Relaxed structures: SrNi2As2

One point defect at a time was put into SrNi2As2: As vacancy; Sr vacancy. The perfect cell has 25 atoms. Its lattice was held, and the atoms relaxed.

A neutral As vacancy in SrNi2As2 (I4/mmm), 25-atom cell, relaxed in PBE (VASP):
{"group": "I4", "cell": {"a": 9.29, "c": 10.641}, "sites": [["As", "2a", 0, 0, 0.1744], ["As", "8c", 0.0827, 0.2951, 0.9292], ["As", "8c", 0.1051, 0.2974, 0.6479], ["Ni", "4b", 0, 0.5, 0.0443], ["Ni", "8c", 0.1039, 0.8154, 0.0475], ["Ni", "8c", 0.1203, 0.7484, 0.5698], ["Sr", "2a", 0, 0, 0.7796], ["Sr", "8c", 0.0938, 0.2909, 0.3095]]}

A neutral Sr vacancy in SrNi2As2 (I4/mmm), 25-atom cell, relaxed in PBE (VASP):
{"group": "I4/m", "cell": {"a": 9.29, "c": 10.641}, "sites": [["As", "4e", 0, 0, 0.3642], ["As", "16i", 0.1009, 0.2986, 0.1439], ["Ni", "4d", 0, 0.5, 0.25], ["Ni", "16i", 0.0972, 0.8018, 0.2524], ["Sr", "8h", 0.1051, 0.305, 0.5]]}
